Relaxed structures: Cs2TlTiCl6

In Cs2TlTiCl6, one Cl atom in 18 was replaced by Se or Te. All runs used one cell of 30 atoms, in which the atoms and the lattice relaxed.

Cs2TlTiCl6 (R-3), spin-polarized, relaxed in PBEsol:
{"group": "R-3", "cell": {"a": 7.763, "c": 17.913}, "sites": [["Cl", "18f", 0.0446, 0.4723, 0.2433], ["Cs", "6c", 0, 0, 0.2524], ["Ti", "3b", 0, 0, 0.5], ["Tl", "3a", 0, 0, 0]]}

Cs2TlTiCl6 (R-3), spin-polarized, relaxed in r2SCAN+D3(BJ):
{"group": "R-3", "cell": {"a": 7.811, "c": 18.055}, "sites": [["Cl", "18f", 0.0425, 0.4752, 0.2429], ["Cs", "6c", 0, 0, 0.2505], ["Ti", "3b", 0, 0, 0.5], ["Tl", "3a", 0, 0, 0]]}

Cs2TlTiCl6 (R-3), spin-polarized, relaxed in HSE06:
{"group": "R-3", "cell": {"a": 7.919, "c": 18.466}, "sites": [["Cl", "18f", 0.0464, 0.4735, 0.2417], ["Cs", "6c", 0, 0, 0.2531], ["Ti", "3b", 0, 0, 0.5], ["Tl", "3a", 0, 0, 0]]}

Se substituting for Cl in Cs2TlTiCl6 (R-3), 1 in 18, spin-polarized, relaxed in r2SCAN:
30
Lattice="-3.8283 6.6141 0.0221 3.9263 6.6697 -0.0732 0.2212 0.0619 -18.9313" pbc="T T T"
Cs 0.267 8.944 -17.349
Cl -1.519 5.29 -17.234
Cl 1.905 5.588 -17.226
Cl 0.441 2.479 -17.12
Ti 0.287 4.492 -15.776
Cl 0.155 6.536 -14.475
Cl -1.355 3.395 -14.372
Cl 2.126 3.675 -14.371
Cs -3.461 6.653 -14.362
Tl 0.29 8.895 -12.445
Cl 2.661 7.155 -11.411
Cs 0.328 4.455 -11.316
Cl -1.789 7.647 -10.741
Cl 0.81 11.228 -10.439
Ti 3.9 6.646 -9.423
Cl -0.32 2.239 -8.637
Se 2.166 5.747 -8.215
Cs 0.071 8.934 -7.807
Cl -2.189 6.299 -7.626
Tl -0.047 4.424 -6.435
Cl -1.763 9.558 -4.681
Cs 3.832 6.641 -4.633
Cl 1.699 9.87 -4.599
Cl 0.224 6.728 -4.448
Ti -0.001 8.823 -3.201
Cl -0.234 10.893 -1.909
Cl -1.683 7.784 -1.77
Cl 1.748 8.116 -1.688
Cs -0.023 4.434 -1.576
Tl 3.906 6.643 -0.082

Se substituting for Cl in Cs2TlTiCl6 (R-3), 1 in 18, spin-polarized, relaxed in PBEsol:
30
Lattice="-3.7255 6.5056 -0.0094 3.9105 6.6125 -0.0857 0.1748 0.1268 -18.6569" pbc="T T T"
Cl 1.838 5.533 -17.065
Cs 0.286 8.872 -17.112
Cl -1.529 5.154 -17.021
Cl 0.478 2.439 -16.807
Ti 0.28 4.483 -15.562
Cl 0.115 6.551 -14.358
Cl 2.11 3.789 -14.159
Cl -1.308 3.429 -14.118
Cs -3.38 6.58 -14.147
Tl 0.322 8.829 -12.287
Cl 2.6 7.096 -11.28
Cs 0.337 4.488 -11.112
Cl -1.766 7.569 -10.653
Cl 0.876 11.104 -10.329
Ti 3.873 6.635 -9.306
Cl -0.366 2.282 -8.542
Se 2.149 5.73 -8.059
Cs 0.104 8.869 -7.776
Cl -2.093 6.283 -7.539
Tl -0.024 4.388 -6.395
Cs 3.78 6.608 -4.654
Cl -1.726 9.353 -4.639
Cl 1.678 9.727 -4.633
Cl 0.265 6.625 -4.307
Ti 0.05 8.719 -3.18
Cl -0.185 10.798 -1.996
Cl -1.549 7.721 -1.657
Cl 1.812 8.12 -1.659
Cs 0.018 4.352 -1.577
Tl 0.174 13.098 -0.106

Se substituting for Cl in Cs2TlTiCl6 (R-3), 1 in 18, spin-polarized, relaxed in r2SCAN+D3(BJ):
30
Lattice="-3.7804 6.5027 0.0327 3.8812 6.5596 -0.082 0.2653 0.0579 -18.9784" pbc="T T T"
Cs 0.339 8.776 -17.375
Cl -1.392 5.287 -17.268
Cl 0.464 2.445 -17.2
Cl 2.019 5.482 -17.209
Ti 0.36 4.415 -15.799
Cl 0.272 6.431 -14.469
Cs -3.336 6.536 -14.452
Cl -1.328 3.328 -14.443
Cl 2.156 3.498 -14.412
Tl 0.392 8.755 -12.389
Cl 2.759 6.96 -11.534
Cs 0.401 4.348 -11.41
Cl -1.659 7.535 -10.661
Cl 0.934 11.013 -10.34
Ti 3.873 6.541 -9.453
Cl -0.386 2.25 -8.769
Se 2.082 5.66 -8.318
Cs 0.071 8.825 -7.753
Cl -2.235 6.291 -7.526
Tl -0.102 4.32 -6.538
Cl -1.754 9.509 -4.698
Cs 3.728 6.536 -4.611
Cl 1.71 9.743 -4.575
Cl 0.141 6.652 -4.535
Ti -0.028 8.669 -3.225
Cl -0.207 10.657 -1.857
Cl -1.739 7.617 -1.828
Cl 1.672 7.872 -1.692
Cs -0.053 4.337 -1.61
Tl 3.867 6.542 -0.09

Se substituting for Cl in Cs2TlTiCl6 (R-3), 1 in 18, spin-polarized, relaxed in HSE06:
30
Lattice="-3.8753 6.6803 0.0308 3.9836 6.7416 -0.0745 0.2478 0.0517 -19.0103" pbc="T T T"
Cs 0.258 9.001 -17.382
Cl -1.563 5.203 -17.308
Cl 1.85 5.659 -17.308
Cl 0.559 2.471 -17.158
Ti 0.3 4.52 -15.848
Cl 0.059 6.593 -14.561
Cl -1.268 3.396 -14.419
Cl 2.18 3.831 -14.423
Cs -3.496 6.719 -14.391
Tl 0.281 8.954 -12.511
Cl 2.72 7.219 -11.421
Cs 0.354 4.511 -11.327
Cl -1.821 7.78 -10.793
Cl 0.865 11.394 -10.488
Ti 3.977 6.712 -9.455
Cl -0.315 2.221 -8.65
Se 2.282 5.784 -8.245
Cs 0.13 9.007 -7.89
Cl -2.181 6.381 -7.688
Tl -0.013 4.493 -6.419
Cl -1.7 9.511 -4.78
Cs 3.93 6.701 -4.702
Cl 1.711 9.996 -4.617
Cl 0.375 6.787 -4.376
Ti 0.012 8.915 -3.206
Cl -0.361 11.02 -2
Cl -1.68 7.824 -1.785
Cs -0.048 4.483 -1.552
Cl 1.713 8.339 -1.606
Tl 3.967 6.715 -0.104

Te substituting for Cl in Cs2TlTiCl6 (R-3), 1 in 18, spin-polarized, relaxed in r2SCAN:
30
Lattice="-3.7998 6.5434 -0.002 3.8083 6.5483 -0.0646 0.1386 0.0815 -19.9264" pbc="T T T"
Tl 3.772 6.549 -19.774
Cl 1.373 5.112 -18.621
Cs -0.057 8.694 -18.486
Cl -1.929 5.232 -17.668
Cl -0.266 2.257 -17.637
Ti 0.11 4.427 -16.629
Cl 2.161 3.629 -15.574
Cl 0.5 6.599 -15.603
Cs -3.501 6.707 -14.797
Cl -1.167 3.732 -14.658
Tl 0.217 8.839 -13.533
Cs 0.309 4.53 -11.659
Cl -1.905 7.624 -11.72
Cl 2.327 7.62 -11.488
Cl 0.183 11.269 -11.492
Ti -3.61 6.646 -9.974
Cl 0.47 2.242 -8.95
Cl -1.624 5.8 -8.954
Cs 0.221 8.847 -8.823
Te 2.431 5.758 -8.236
Tl -0.085 4.298 -6.617
Cl 1.495 9.579 -4.747
Cl -0.21 6.615 -4.597
Cl -1.967 9.629 -4.583
Cs 3.668 6.476 -4.511
Ti -0.155 8.644 -3.256
Cs -0.176 4.278 -1.842
Cl 1.615 7.68 -1.844
Cl -0.106 10.633 -1.844
Cl -1.818 7.694 -1.74

Te substituting for Cl in Cs2TlTiCl6 (R-3), 1 in 18, spin-polarized, relaxed in PBEsol:
30
Lattice="-3.7325 6.4563 -0.005 3.7257 6.4523 -0.0744 0.1553 0.1007 -19.728" pbc="T T T"
Tl 3.714 6.468 -19.552
Cl 1.283 5.019 -18.474
Cs -0.046 8.601 -18.327
Cl -0.254 2.213 -17.409
Cl -1.926 5.17 -17.44
Ti 0.123 4.385 -16.469
Cl 0.507 6.556 -15.53
Cl -1.556 10.061 -15.505
Cs -3.444 6.622 -14.599
Cl -1.053 3.742 -14.495
Tl 0.22 8.732 -13.413
Cl -1.85 7.543 -11.626
Cs 0.33 4.49 -11.459
Cl 2.256 7.52 -11.437
Cl 0.184 11.1 -11.44
Ti -3.529 6.573 -9.907
Cl 0.466 2.249 -8.873
Cl -1.551 5.734 -8.877
Cs 0.226 8.739 -8.844
Te 2.373 5.674 -8.151
Tl -0.059 4.272 -6.636
Cl 1.469 9.457 -4.641
Cs 3.57 6.371 -4.487
Cl -0.214 6.508 -4.497
Cl -1.93 9.49 -4.5
Ti -0.165 8.521 -3.209
Cs -0.193 4.201 -1.88
Cl 1.561 7.566 -1.797
Cl -0.123 10.494 -1.803
Cl -1.814 7.574 -1.702

Te substituting for Cl in Cs2TlTiCl6 (R-3), 1 in 18, spin-polarized, relaxed in r2SCAN+D3(BJ):
30
Lattice="-3.7749 6.4786 0.001 3.7698 6.4755 -0.0584 0.13 0.0671 -19.804" pbc="T T T"
Tl 3.729 6.466 -19.641
Cl 1.33 5.028 -18.536
Cs -0.084 8.579 -18.389
Cl -0.306 2.2 -17.511
Cl -1.948 5.174 -17.539
Ti 0.099 4.368 -16.525
Cl 0.512 6.536 -15.519
Cl -1.619 10.046 -15.496
Cs -3.48 6.634 -14.683
Cl -1.154 3.692 -14.54
Tl 0.205 8.738 -13.442
Cs 0.311 4.49 -11.577
Cl -1.899 7.539 -11.642
Cl 2.283 7.55 -11.395
Cl 0.155 11.126 -11.402
Ti -3.587 6.578 -9.902
Cl 0.489 2.236 -8.888
Cl -1.6 5.732 -8.89
Cs 0.232 8.767 -8.69
Te 2.405 5.699 -8.145
Tl -0.112 4.231 -6.588
Cl 1.472 9.484 -4.741
Cl -0.222 6.537 -4.592
Cl -1.973 9.535 -4.563
Cs 3.629 6.4 -4.495
Ti -0.168 8.547 -3.244
Cs -0.194 4.22 -1.843
Cl 1.599 7.581 -1.841
Cl -0.115 10.524 -1.83
Cl -1.824 7.595 -1.731

Te substituting for Cl in Cs2TlTiCl6 (R-3), 1 in 18, spin-polarized, relaxed in HSE06:
30
Lattice="-3.8414 6.6285 -0.0049 3.8487 6.6327 -0.0646 0.132 0.0865 -20.0074" pbc="T T T"
Tl 3.786 6.617 -19.852
Cl 1.364 5.161 -18.694
Cs -0.031 8.852 -18.536
Cl -0.28 2.316 -17.689
Cl -1.944 5.3 -17.735
Ti 0.1 4.486 -16.694
Cl 0.499 6.661 -15.686
Cl 2.161 3.684 -15.641
Cs -3.569 6.771 -14.887
Cl -1.176 3.802 -14.713
Tl 0.202 8.954 -13.603
Cl -1.982 7.692 -11.803
Cs 0.293 4.575 -11.679
Cl 2.339 7.684 -11.507
Cl 0.148 11.425 -11.516
Ti -3.664 6.728 -10.024
Cl 0.47 2.232 -9.005
Cl -1.674 5.894 -9.016
Cs 0.181 8.939 -8.868
Te 2.484 5.849 -8.276
Tl -0.031 4.402 -6.644
Cl 1.455 9.674 -4.796
Cl -0.25 6.693 -4.579
Cl -1.994 9.725 -4.57
Cs 3.729 6.572 -4.529
Ti -0.145 8.765 -3.269
Cs -0.16 4.348 -1.86
Cl 1.659 7.82 -1.885
Cl -0.051 10.797 -1.885
Cl -1.766 7.841 -1.717
